Relaxed structures: Ge2Bi2Te5

In Ge2Bi2Te5, every Ge atom was replaced by Sn or Pb. Each began in the structure of Ge2Bi2Te5, and the atoms and the lattice relaxed within its symmetry.

Sn2Bi2Te5 (R3m), held on the lattice of Ge2Bi2Te5, relaxed in rev-vdW-DF2 (VASP):
{"group": "R3m", "cell": {"a": 4.288, "c": 54.0}, "sites": [["Bi", "3a", 0, 0, 0.0988], ["Bi", "3a", 0, 0, 0.6899], ["Sn", "3a", 0, 0, 0.5057], ["Sn", "3a", 0, 0, 0.91], ["Te", "3a", 0, 0, 0.203], ["Te", "3a", 0, 0, 0.3957], ["Te", "3a", 0, 0, 0.6067], ["Te", "3a", 0, 0, 0.7996], ["Te", "3a", 0, 0, 0.9907]]}
